Hexagonal TaNb4P5 from first principles

TaNb4P5 was modelled from TaNb4N5 (P-6m2; itself made from NbN by substitution) by replacing N by P.

The geometry is from PBEsol (VASP, 520 eV cutoff) under symmetry constraints. Values from the machine-learned potential PET-OMAD-S follow a separate relaxation.

Computing times, on virtual CPUs of a shared server
Method | k-points | One run
PBEsol (VASP) | 8×8×2 | 2.4 min on 1 CPU
r2SCAN+rVV10 (VASP) | 8×8×2 | 9 min on 2 CPUs
PET-OMAD-S | n/a | under 1 s on 1 CPU
One run is the wall time to compute the 10-atom cell from scratch, at fixed geometry with those k-points, plus any analysis of its bands, orbitals and charges, which differs between methods.

The formation energy's elemental references include orthorhombic P.

{"space_group": "P-6m2 (No. 187)", "abc_angstrom": [3.289, 3.289, 16.604], "angles": [90, 90, 120], "sites": [["P", "2h", 0.3333, 0.6667, 0.2], ["P", "1c", 0.3333, 0.6667, 0], ["P", "2h", 0.3333, 0.6667, 0.3999], ["Nb", "2i", 0.6667, 0.3333, 0.1], ["Nb", "2i", 0.6667, 0.3333, 0.3], ["Ta", "1f", 0.6667, 0.3333, 0.5]]}

Ta has 6 P at 2.52 Å; Nb has 6 P at 2.52 Å.

Property | PBEsol | PET-OMAD-S
Formation energy (eV/atom) | −1.076 | −1.079
Volume per atom (Å³) | 15.56 | 15.51
Bulk modulus (GPa) | n/a | 179

It has no band gap in PBEsol.

At 0 K, PET-OMAD-S finds no imaginary vibration in a supercell of 40 atoms.